Relaxed structures: SrNbNO2

Shear strain was applied to SrNbNO2 between [100] and [001]. The strain is the decrease of the right angle between them, in hundredths of a radian. Indices refer to the conventional cell of the ordered crystal (P4mm). Only the atoms relaxed in the strained cells.

SrNbNO2 (P4mm), relaxed in optB88-vdW (VASP):
{"group": "P4mm", "cell": {"a": 3.97, "c": 4.43}, "sites": [["N", "1b", 0.5, 0.5, 0.9052], ["Nb", "1b", 0.5, 0.5, 0.4941], ["O", "2c", 0, 0.5, 0.4067], ["Sr", "1a", 0, 0, 0.0078]]}

SrNbNO2 (P4mm), relaxed in r2SCAN+D3(BJ)-ATM (our DFT code):
{"group": "P4mm", "cell": {"a": 3.943, "c": 4.439}, "sites": [["N", "1b", 0.5, 0.5, 0.9023], ["Nb", "1b", 0.5, 0.5, 0.496], ["O", "2c", 0, 0.5, 0.405], ["Sr", "1a", 0, 0, 0.0122]]}

SrNbNO2 (P4mm), +1.5% shear strain between [100] and [001], relaxed in r2SCAN (our DFT code):
{"group": "Pm", "cell": {"a": 3.934, "b": 3.934, "c": 4.537, "beta": 90.86}, "sites": [["N", "1b", 0.4985, 0.5, 0.1042], ["Nb", "1b", 0.5011, 0.5, 0.5008], ["O", "1a", 0.4971, 0, 0.5974], ["O", "1b", 0.9999, 0.5, 0.5975], ["Sr", "1a", 0.0035, 0, 0.9796]]}

SrNbNO2 (P4mm), +1.5% shear strain between [100] and [001], relaxed in PBEsol (our DFT code):
{"group": "Pm", "cell": {"a": 3.939, "b": 3.938, "c": 4.383, "beta": 90.86}, "sites": [["N", "1b", 0.499, 0.5, 0.0927], ["Nb", "1b", 0.5014, 0.5, 0.5074], ["O", "1a", 0.4958, 0, 0.5944], ["O", "1b", 0.9998, 0.5, 0.5947], ["Sr", "1a", 0.004, 0, 0.9905]]}

SrNbNO2 (P4mm), +1.5% shear strain between [100] and [001], relaxed in optB88-vdW (VASP):
{"group": "Pm", "cell": {"a": 3.97, "b": 3.97, "c": 4.431, "beta": 90.86}, "sites": [["N", "1b", 0.4991, 0.5, 0.0948], ["Nb", "1b", 0.5013, 0.5, 0.5059], ["O", "1a", 0.4962, 0, 0.5932], ["O", "1b", 0.9999, 0.5, 0.5934], ["Sr", "1a", 0.0035, 0, 0.9922]]}

SrNbNO2 (P4mm), +3% shear strain between [100] and [001], relaxed in r2SCAN (our DFT code):
{"group": "Pm", "cell": {"a": 3.934, "b": 3.934, "c": 4.538, "beta": 91.72}, "sites": [["N", "1b", 0.497, 0.5, 0.1043], ["Nb", "1b", 0.5021, 0.5, 0.5009], ["O", "1a", 0.4941, 0, 0.5971], ["O", "1b", 0.9999, 0.5, 0.5978], ["Sr", "1a", 0.0069, 0, 0.9796]]}

SrNbNO2 (P4mm), +3% shear strain between [100] and [001], relaxed in PBEsol (our DFT code):
{"group": "Pm", "cell": {"a": 3.939, "b": 3.938, "c": 4.383, "beta": 91.72}, "sites": [["N", "1b", 0.498, 0.5, 0.0927], ["Nb", "1b", 0.5028, 0.5, 0.5074], ["O", "1a", 0.4916, 0, 0.5939], ["O", "1b", 0.9997, 0.5, 0.5951], ["Sr", "1a", 0.0079, 0, 0.9905]]}

SrNbNO2 (P4mm), +3% shear strain between [100] and [001], relaxed in optB88-vdW (VASP):
{"group": "Pm", "cell": {"a": 3.97, "b": 3.97, "c": 4.431, "beta": 91.72}, "sites": [["N", "1b", 0.4982, 0.5, 0.0948], ["Nb", "1b", 0.5027, 0.5, 0.506], ["O", "1a", 0.4924, 0, 0.5927], ["O", "1b", 0.9998, 0.5, 0.5938], ["Sr", "1a", 0.007, 0, 0.9922]]}

SrNbNO2 (P4mm), +4.5% shear strain between [100] and [001], relaxed in r2SCAN (our DFT code):
{"group": "Pm", "cell": {"a": 3.935, "b": 3.934, "c": 4.538, "beta": 92.58}, "sites": [["N", "1b", 0.4955, 0.5, 0.1043], ["Nb", "1b", 0.5031, 0.5, 0.5009], ["O", "1a", 0.4912, 0, 0.5966], ["O", "1b", 0.9998, 0.5, 0.5982], ["Sr", "1a", 0.0103, 0, 0.9795]]}

SrNbNO2 (P4mm), +4.5% shear strain between [100] and [001], relaxed in PBEsol (our DFT code):
{"group": "Pm", "cell": {"a": 3.939, "b": 3.938, "c": 4.384, "beta": 92.58}, "sites": [["N", "1b", 0.497, 0.5, 0.0928], ["Nb", "1b", 0.504, 0.5, 0.5075], ["O", "1a", 0.4877, 0, 0.5931], ["O", "1b", 0.9995, 0.5, 0.5957], ["Sr", "1a", 0.0117, 0, 0.9905]]}

SrNbNO2 (P4mm), +4.5% shear strain between [100] and [001], relaxed in optB88-vdW (VASP):
{"group": "Pm", "cell": {"a": 3.971, "b": 3.97, "c": 4.432, "beta": 92.58}, "sites": [["N", "1b", 0.4973, 0.5, 0.0949], ["Nb", "1b", 0.5039, 0.5, 0.506], ["O", "1a", 0.4888, 0, 0.5921], ["O", "1b", 0.9997, 0.5, 0.5944], ["Sr", "1a", 0.0104, 0, 0.9922]]}

SrNbNO2 (P4mm), +4.5% shear strain between [100] and [001], relaxed in r2SCAN+D3(BJ)-ATM (our DFT code):
{"group": "Pm", "cell": {"a": 3.944, "b": 3.943, "c": 4.44, "beta": 92.58}, "sites": [["N", "1b", 0.4965, 0.5, 0.0979], ["Nb", "1b", 0.5035, 0.5, 0.5041], ["O", "1a", 0.4901, 0, 0.594], ["O", "1b", 0.9997, 0.5, 0.596], ["Sr", "1a", 0.0102, 0, 0.9877]]}
